Relaxed structures: BAs

In BAs, a fraction x of the As atoms was replaced by Sb. Every composition used one cell of 8 atoms with 4 of these sites, and the atoms and the lattice relaxed.

B2SbAs (P-4m2), relaxed in PBE (VASP):
{"group": "P-4m2", "cell": {"a": 3.568, "c": 5.07}, "sites": [["As", "1a", 0, 0, 0], ["B", "2g", 0, 0.5, 0.7703], ["Sb", "1c", 0.5, 0.5, 0.5]]}

B4Sb3As (P-43m), relaxed in PBE (VASP):
{"group": "P-43m", "cell": {"a": 5.168}, "sites": [["As", "1a", 0, 0, 0], ["B", "4e", 0.2394, 0.2394, 0.2394], ["Sb", "3c", 0, 0.5, 0.5]]}
